Relaxed structures: RhNi2Sn

In RhNi2Sn, every Rh atom was replaced by Co, Cu, Pd or Ir. Each began in the structure of RhNi2Sn, and the atoms and the lattice relaxed within its symmetry.

CuNi2Sn (P4/mmm), relaxed in PBEsol (VASP):
{"group": "P4/mmm", "cell": {"a": 3.775, "c": 3.6}, "sites": [["Cu", "1a", 0, 0, 0], ["Ni", "2e", 0, 0.5, 0.5], ["Sn", "1c", 0.5, 0.5, 0]]}

CoNi2Sn (P4/mmm), held on the lattice of RhNi2Sn, spin-polarized, relaxed in PBEsol (VASP):
{"group": "P4/mmm", "cell": {"a": 3.763, "c": 3.773}, "sites": [["Co", "1a", 0, 0, 0], ["Ni", "2e", 0, 0.5, 0.5], ["Sn", "1c", 0.5, 0.5, 0]]}
